Relaxed structures: TiRh2

In TiRh2, a fraction x of the Rh atoms was replaced by Au. Every composition used one cell of 12 atoms with 8 of these sites, and the atoms and the lattice relaxed.

TiRh2 (P2/m), relaxed in r2SCAN (our DFT code):
{"group": "P2/m", "cell": {"a": 3.855, "b": 3.717, "c": 6.262, "beta": 107.91}, "sites": [["Rh", "1a", 0, 0, 0], ["Rh", "1e", 0.5, 0.5, 0], ["Rh", "2n", 0.1672, 0.5, 0.334], ["Ti", "2m", 0.3471, 0, 0.6942]]}

TiRh2 (P2/m), relaxed in PBEsol (our DFT code):
{"group": "P2/m", "cell": {"a": 3.83, "b": 3.705, "c": 6.217, "beta": 107.92}, "sites": [["Rh", "1a", 0, 0, 0], ["Rh", "1e", 0.5, 0.5, 0], ["Rh", "2n", 0.167, 0.5, 0.3335], ["Ti", "2m", 0.3465, 0, 0.6931]]}

TiRh2 (P2/m), relaxed in r2SCAN+rVV10 (our DFT code):
{"group": "P2/m", "cell": {"a": 3.844, "b": 3.706, "c": 6.242, "beta": 107.92}, "sites": [["Rh", "1a", 0, 0, 0], ["Rh", "1e", 0.5, 0.5, 0], ["Rh", "2n", 0.1672, 0.5, 0.3339], ["Ti", "2m", 0.3468, 0, 0.6936]]}

TiRh2 (P2/m), relaxed in HSE06 (our DFT code):
{"group": "P2/m", "cell": {"a": 3.845, "b": 3.699, "c": 6.23, "beta": 107.95}, "sites": [["Rh", "1a", 0, 0, 0], ["Rh", "1e", 0.5, 0.5, 0], ["Rh", "2n", 0.1673, 0.5, 0.3344], ["Ti", "2m", 0.3482, 0, 0.6962]]}

TiRh2 (P2/m), relaxed in HISS (our DFT code):
{"group": "P2/m", "cell": {"a": 3.841, "b": 3.682, "c": 6.21, "beta": 107.99}, "sites": [["Rh", "1a", 0, 0, 0], ["Rh", "1e", 0.5, 0.5, 0], ["Rh", "2n", 0.1674, 0.5, 0.3346], ["Ti", "2m", 0.3483, 0, 0.6962]]}

TiRh2 (P2/m), relaxed in LDA (SIESTA):
{"group": "P2/m", "cell": {"a": 3.807, "b": 3.679, "c": 6.181, "beta": 107.92}, "sites": [["Rh", "1a", 0, 0, 0], ["Rh", "1e", 0.5, 0.5, 0], ["Rh", "2n", 0.1672, 0.5, 0.334], ["Ti", "2m", 0.3463, 0, 0.6926]]}

Ti2Rh3Au (P2/m), relaxed in r2SCAN (our DFT code):
{"group": "P2/m", "cell": {"a": 3.762, "b": 3.833, "c": 6.421, "beta": 107.03}, "sites": [["Au", "1e", 0.5, 0.5, 0], ["Rh", "1a", 0, 0, 0], ["Rh", "2n", 0.1681, 0.5, 0.3362], ["Ti", "2m", 0.3409, 0, 0.6815]]}

Ti2Rh3Au (P2/m), relaxed in PBEsol (our DFT code):
{"group": "P2/m", "cell": {"a": 3.745, "b": 3.817, "c": 6.364, "beta": 107.1}, "sites": [["Au", "1e", 0.5, 0.5, 0], ["Rh", "1a", 0, 0, 0], ["Rh", "2n", 0.1679, 0.5, 0.3358], ["Ti", "2m", 0.3406, 0, 0.6808]]}

Ti2Rh3Au (P2/m), relaxed in HISS (our DFT code):
{"group": "P2/m", "cell": {"a": 3.734, "b": 3.806, "c": 6.378, "beta": 107.0}, "sites": [["Au", "1e", 0.5, 0.5, 0], ["Rh", "1a", 0, 0, 0], ["Rh", "2n", 0.1684, 0.5, 0.3367], ["Ti", "2m", 0.3415, 0, 0.6822]]}

Ti4Rh3Au5 (C2/m), relaxed in PBEsol (our DFT code):
{"group": "C2/m", "cell": {"a": 7.929, "b": 7.977, "c": 6.198, "beta": 108.57}, "sites": [["Au", "2b", 0, 0.5, 0], ["Au", "4i", 0.165, 0.5, 0.6612], ["Au", "4i", 0.1665, 0, 0.665], ["Rh", "2a", 0, 0, 0], ["Rh", "4e", 0.25, 0.25, 0], ["Ti", "8j", 0.076, 0.2392, 0.304]]}

Ti4Rh3Au5 (C2/m), relaxed in r2SCAN+rVV10 (our DFT code):
{"group": "C2/m", "cell": {"a": 7.969, "b": 7.984, "c": 6.22, "beta": 108.6}, "sites": [["Au", "2b", 0, 0.5, 0], ["Au", "4i", 0.1648, 0.5, 0.6605], ["Au", "4i", 0.1665, 0, 0.6647], ["Rh", "2a", 0, 0, 0], ["Rh", "4e", 0.25, 0.25, 0], ["Ti", "8j", 0.0758, 0.2389, 0.3033]]}

Ti4Rh3Au5 (C2/m), relaxed in HSE06 (our DFT code):
{"group": "C2/m", "cell": {"a": 8.039, "b": 7.985, "c": 6.216, "beta": 108.79}, "sites": [["Au", "2b", 0, 0.5, 0], ["Au", "4i", 0.1644, 0.5, 0.6595], ["Au", "4i", 0.1663, 0, 0.6629], ["Rh", "2a", 0, 0, 0], ["Rh", "4e", 0.25, 0.25, 0], ["Ti", "8j", 0.0752, 0.2366, 0.3]]}

Ti4Rh3Au5 (C2/m), relaxed in HISS (our DFT code):
{"group": "C2/m", "cell": {"a": 7.972, "b": 8.08, "c": 6.15, "beta": 108.76}, "sites": [["Au", "2b", 0, 0.5, 0], ["Au", "4i", 0.1649, 0.5, 0.661], ["Au", "4i", 0.1667, 0, 0.6648], ["Rh", "2a", 0, 0, 0], ["Rh", "4e", 0.25, 0.25, 0], ["Ti", "8j", 0.0757, 0.2376, 0.3016]]}

Ti4Rh3Au5 (C2/m), relaxed in LDA (SIESTA):
{"group": "C2/m", "cell": {"a": 7.879, "b": 7.897, "c": 6.159, "beta": 108.59}, "sites": [["Au", "2b", 0, 0.5, 0], ["Au", "4i", 0.1651, 0.5, 0.6612], ["Au", "4i", 0.1664, 0, 0.6651], ["Rh", "2a", 0, 0, 0], ["Rh", "4e", 0.25, 0.25, 0], ["Ti", "8j", 0.0762, 0.2395, 0.3047]]}

Ti4RhAu7 (C2/m), spin-polarized, relaxed in PBEsol (our DFT code):
{"group": "C2/m", "cell": {"a": 8.225, "b": 7.785, "c": 6.44, "beta": 108.57}, "sites": [["Au", "2a", 0, 0, 0], ["Au", "4e", 0.25, 0.25, 0], ["Au", "8j", 0.0855, 0.2443, 0.3429], ["Rh", "2b", 0, 0.5, 0], ["Ti", "4i", 0.1538, 0.5, 0.6739], ["Ti", "4i", 0.1847, 0, 0.6765]]}

Ti4RhAu7 (C2/m), spin-polarized, relaxed in HISS (our DFT code):
{"group": "C2/m", "cell": {"a": 8.209, "b": 8.042, "c": 6.551, "beta": 108.95}, "sites": [["Au", "2a", 0, 0, 0], ["Au", "4e", 0.25, 0.25, 0], ["Au", "8j", 0.0835, 0.2416, 0.3397], ["Rh", "2b", 0, 0.5, 0], ["Ti", "4i", 0.1586, 0.5, 0.6794], ["Ti", "4i", 0.1915, 0, 0.6832]]}

TiAu2 (P2/m), spin-polarized, relaxed in r2SCAN (our DFT code):
{"group": "P2/m", "cell": {"a": 4.253, "b": 3.936, "c": 6.531, "beta": 108.98}, "sites": [["Au", "1a", 0, 0, 0], ["Au", "1e", 0.5, 0.5, 0], ["Au", "2n", 0.1706, 0.5, 0.3409], ["Ti", "2m", 0.3298, 0, 0.6595]]}

TiAu2 (P2/m), spin-polarized, relaxed in PBEsol (our DFT code):
{"group": "P2/m", "cell": {"a": 4.207, "b": 3.849, "c": 6.547, "beta": 108.7}, "sites": [["Au", "1a", 0, 0, 0], ["Au", "1e", 0.5, 0.5, 0], ["Au", "2n", 0.1723, 0.5, 0.3444], ["Ti", "2m", 0.3317, 0, 0.6638]]}

TiAu2 (P2/m), spin-polarized, relaxed in r2SCAN+rVV10 (our DFT code):
{"group": "P2/m", "cell": {"a": 4.223, "b": 3.926, "c": 6.497, "beta": 108.94}, "sites": [["Au", "1a", 0, 0, 0], ["Au", "1e", 0.5, 0.5, 0], ["Au", "2n", 0.1705, 0.5, 0.3406], ["Ti", "2m", 0.3299, 0, 0.6598]]}

TiAu2 (P2/m), spin-polarized, relaxed in HSE06 (our DFT code):
{"group": "P2/m", "cell": {"a": 4.256, "b": 3.983, "c": 6.477, "beta": 109.17}, "sites": [["Au", "1a", 0, 0, 0], ["Au", "1e", 0.5, 0.5, 0], ["Au", "2n", 0.1692, 0.5, 0.3388], ["Ti", "2m", 0.3282, 0, 0.6565]]}
